Relaxed structures: Si2GeSn

In Si2GeSn, every Si atom was replaced by V, Ta or Pb. Each began in the structure of Si2GeSn, and the atoms and the lattice relaxed within its symmetry.

Pb2GeSn (R3m), unstable to distortion according to a learned potential, relaxed in PBE (VASP):
{"group": "R3m", "cell": {"a": 4.637, "c": 23.603}, "sites": [["Ge", "3a", 0, 0, 0.8771], ["Pb", "3a", 0, 0, 0.3699], ["Pb", "3a", 0, 0, 0.7591], ["Sn", "3a", 0, 0, 0.2438]]}
